Relaxed structures: Hg2SeTe

Hydrostatic pressure was applied to Hg2SeTe. The atoms and the lattice relaxed at each pressure.

Hg2SeTe (R-3m), at 0.5 GPa, relaxed in PBE (VASP):
{"group": "R-3m", "cell": {"a": 4.205, "c": 20.749}, "sites": [["Hg", "6c", 0, 0, 0.2452], ["Se", "3b", 0, 0, 0.5], ["Te", "3a", 0, 0, 0]]}

Hg2SeTe (R-3m), at 1 GPa, relaxed in PBE (VASP):
{"group": "R-3m", "cell": {"a": 4.192, "c": 20.686}, "sites": [["Hg", "6c", 0, 0, 0.2452], ["Se", "3b", 0, 0, 0.5], ["Te", "3a", 0, 0, 0]]}

Hg2SeTe (R-3m), at 1.5 GPa, relaxed in PBE (VASP):
{"group": "R-3m", "cell": {"a": 4.18, "c": 20.625}, "sites": [["Hg", "6c", 0, 0, 0.2452], ["Se", "3b", 0, 0, 0.5], ["Te", "3a", 0, 0, 0]]}
